Relaxed structures: TiNb

In TiNb, every Nb atom was replaced by V, Hf or Ta. Each began in the structure of TiNb, and the atoms and the lattice relaxed within its symmetry.

TiNb (Cmmm), relaxed in PBEsol (our DFT code):
{"group": "Cmmm", "cell": {"a": 4.498, "b": 4.617, "c": 3.228}, "sites": [["Nb", "2c", 0, 0.5, 0.5], ["Ti", "2a", 0, 0, 0]]}

TiNb (Cmmm), relaxed in r2SCAN (VASP):
{"group": "Cmmm", "cell": {"a": 4.546, "b": 4.672, "c": 3.264}, "sites": [["Nb", "2c", 0, 0.5, 0.5], ["Ti", "2a", 0, 0, 0]]}

TiV (Pm-3m), not the ground state, unstable to distortion according to a learned potential, relaxed in PBEsol (our DFT code) (doubtful):
{"group": "Pm-3m", "cell": {"a": 3.081}, "sites": [["Ti", "1b", 0.5, 0.5, 0.5], ["V", "1a", 0, 0, 0]]}

TiV (Pm-3m), not the ground state, unstable to distortion according to a learned potential, relaxed in r2SCAN-L (VASP) (doubtful):
{"group": "Pm-3m", "cell": {"a": 3.12}, "sites": [["Ti", "1b", 0.5, 0.5, 0.5], ["V", "1a", 0, 0, 0]]}

TiV (Pm-3m), not the ground state, unstable to distortion according to a learned potential, relaxed in r2SCAN (VASP) (doubtful):
{"group": "Pm-3m", "cell": {"a": 3.118}, "sites": [["Ti", "1b", 0.5, 0.5, 0.5], ["V", "1a", 0, 0, 0]]}

TiHf (P4/mmm), unstable to distortion according to a learned potential, relaxed in PBEsol (our DFT code):
{"group": "P4/mmm", "cell": {"a": 3.52, "c": 3.054}, "sites": [["Hf", "1b", 0, 0, 0.5], ["Ti", "1c", 0.5, 0.5, 0]]}

TiHf (P4/mmm), unstable to distortion according to a learned potential, relaxed in r2SCAN-L (VASP):
{"group": "P4/mmm", "cell": {"a": 3.55, "c": 3.129}, "sites": [["Hf", "1b", 0, 0, 0.5], ["Ti", "1c", 0.5, 0.5, 0]]}

TiHf (P4/mmm), unstable to distortion according to a learned potential, relaxed in r2SCAN (VASP):
{"group": "P4/mmm", "cell": {"a": 3.547, "c": 3.123}, "sites": [["Hf", "1b", 0, 0, 0.5], ["Ti", "1c", 0.5, 0.5, 0]]}

TiTa (P4/mmm), unstable to distortion according to a learned potential, relaxed in PBEsol (our DFT code):
{"group": "P4/mmm", "cell": {"a": 3.255, "c": 3.182}, "sites": [["Ta", "1b", 0, 0, 0.5], ["Ti", "1c", 0.5, 0.5, 0]]}

TiTa (started in P4/mmm), unstable to distortion according to a learned potential, relaxed in r2SCAN-L (VASP):
{"group": "Pm-3m", "cell": {"a": 3.272}, "sites": [["Ta", "1a", 0, 0, 0], ["Ti", "1b", 0.5, 0.5, 0.5]]}

TiTa (started in P4/mmm), unstable to distortion according to a learned potential, relaxed in r2SCAN (VASP):
{"group": "Pm-3m", "cell": {"a": 3.267}, "sites": [["Ta", "1a", 0, 0, 0], ["Ti", "1b", 0.5, 0.5, 0.5]]}

TiV (Cmmm), held on the lattice of TiNb, spin-polarized, relaxed in PBEsol (our DFT code):
{"group": "Cmmm", "cell": {"a": 4.496, "b": 4.62, "c": 3.227}, "sites": [["Ti", "2a", 0, 0, 0], ["V", "2c", 0, 0.5, 0.5]]}

TiV (Cmmm), held on the lattice of TiNb, spin-polarized, relaxed in r2SCAN-L (VASP) (doubtful):
{"group": "Cmmm", "cell": {"a": 4.562, "b": 4.672, "c": 3.269}, "sites": [["Ti", "2a", 0, 0, 0], ["V", "2c", 0, 0.5, 0.5]]}

TiV (Cmmm), held on the lattice of TiNb, spin-polarized, relaxed in r2SCAN (VASP) (doubtful):
{"group": "Cmmm", "cell": {"a": 4.545, "b": 4.673, "c": 3.264}, "sites": [["Ti", "2a", 0, 0, 0], ["V", "2c", 0, 0.5, 0.5]]}
